Cubic CsTlNaYCl6 from first principles

This crystal was built from Cs2NaYCl6 (Fm-3m) by replacing 50% of the Cs by Rb in an ordered pattern, then replacing Rb by Tl.

Method
The geometry is from r2SCAN (VASP, 450 eV cutoff) under symmetry constraints. Single-point runs followed with G0W0@PBE (VASP). Values from PBEsol (Quantum ESPRESSO) follow a separate relaxation.

Computing times, on virtual CPUs of a shared Intel Xeon server
Method | k-points | One run
r2SCAN (VASP) | 4×4×4 | not given
r2SCAN (GPAW) | 4×4×4 | 2.7 min on 4 CPUs
PBEsol (Quantum ESPRESSO) | 4×4×4 | not given
G0W0@PBE (VASP) | 2×2×2 | not given
One run is the wall time to compute the 10-atom cell from scratch, at fixed geometry with those k-points, plus any analysis of its bands, orbitals and charges, which differs between methods.

A machine-learned potential finds that this structure, once disturbed, distorts and gains at least 14 meV per atom. The G0W0@PBE gap is rough, as its k-mesh is coarse. Spin-orbit coupling is left out of the properties listed below, though the crystal holds Tl.

Structure
The crystal is cubic (F-43m). Its primitive cell in POSCAR format:
CsTlNaYCl6
1.0
-3.7571 -3.7571 5.3134
0 -7.5143 0
3.7571 -3.7571 5.3134
Na Cl Y Tl Cs
1 6 1 1 1
Direct
0.5 0.5 0.5
0.7537 0.2463 0.2463
0.2463 0.2463 0.7537
0.2463 0.7537 0.7537
0.2463 0.7537 0.2463
0.7537 0.2463 0.7537
0.7537 0.7537 0.2463
0 0 0
0.75 0.75 0.75
0.25 0.25 0.25

Properties
Method | Band gap (eV) | Formation energy (eV/atom) | Volume per atom (Å³) | Harmonic-mean electron mass (m_e)
r2SCAN | 4.82 | −2.206 | 30.00 | n/a
G0W0@PBE | 6.60 | n/a | n/a | n/a
PBEsol | 4.21 | −1.956 | 29.40 | 0.591

In r2SCAN the gap is nearly direct; the valence edge is mainly Cl p; the conduction edge is mainly Tl p.

Stability
At 0 K, LDA in the program GPAW finds it unstable, with imaginary vibration at the zone centre (down to 64i cm⁻¹).